Relaxed structures: Ga3Al5N3As5

One point defect at a time was put into Ga3Al5N3As5: Ga vacancy (next to 2 As and 2 N); N-on-As antisite (site 3 of 5). The perfect cell has 32 atoms. Its lattice was held, and the atoms relaxed.

A neutral Ga vacancy (next to 2 As and 2 N) in Ga3Al5N3As5 (Cm), 32-atom cell, relaxed in PBEsol (VASP):
31
Lattice="-7.623 0 0 -3.8115 6.6346 -0.0018 1.9058 -0.4154 -11.6798" pbc="T T T"
As -0.002 0.585 -11.659
As -3.813 0.519 -11.579
As -5.661 3.841 -10.84
As -1.971 3.968 -10.84
Al 0.015 0.636 -9.238
Al -3.817 0.182 -9.13
Al -5.573 3.564 -8.38
Al -2.05 3.604 -8.383
As -5.698 1.164 -7.951
As -1.922 1.193 -7.998
As -7.614 4.776 -7.825
As -3.819 4.611 -6.934
Al -1.867 1.123 -5.485
Al -5.76 1.132 -5.448
Ga -7.628 5.408 -5.45
As -3.804 2.807 -5.245
As -7.635 2.698 -4.96
N -6.013 6.146 -4.751
N -9.235 6.148 -4.731
Al -9.484 5.698 -2.965
Al -5.756 5.68 -2.989
Ga -3.803 3.792 -2.935
Ga -7.628 3.645 -2.726
N -3.818 5.83 -2.522
N -5.663 3.803 -2.255
N -7.611 5.684 -2.331
N -1.957 3.841 -2.207
Al -3.813 6.292 -0.719
Al -7.62 6.23 -0.578
Ga -5.67 3.329 -0.389
Ga -1.955 3.429 -0.318

A neutral N-on-As antisite (site 3 of 5) in Ga3Al5N3As5 (Cm), 32-atom cell, relaxed in PBEsol (VASP):
32
Lattice="-7.623 0 0 -3.8115 6.6346 -0.0018 1.9058 -0.4154 -11.6798" pbc="T T T"
As -3.807 0.506 -11.559
As -0.003 0.456 -11.377
As -5.679 3.944 -10.87
As -1.946 3.94 -10.858
Al -3.813 0.426 -9.032
Al 0.001 0.107 -8.789
Al -5.42 3.911 -8.429
Al -2.208 3.91 -8.424
As -1.908 1.464 -7.952
As -5.714 1.466 -7.938
As -7.626 4.906 -7.923
N -3.814 4.937 -7.878
Ga -3.816 5.076 -5.762
Al -5.708 1.148 -5.465
Al -1.913 1.144 -5.492
Ga -7.634 5.114 -5.53
As -3.802 2.658 -4.901
N -9.552 5.931 -4.917
N -5.686 5.932 -4.944
As -7.632 2.591 -4.839
Al -9.544 5.622 -2.992
Al -5.697 5.605 -3.035
Ga -7.637 3.622 -2.651
Ga -3.794 3.654 -2.667
N -7.619 5.786 -2.534
N -3.812 5.782 -2.493
N -5.715 3.845 -2.157
N -9.528 3.846 -2.036
Al -7.6 6.291 -0.699
Al -3.832 6.291 -0.671
Ga -5.714 3.315 -0.282
Ga -1.909 3.284 -0.134
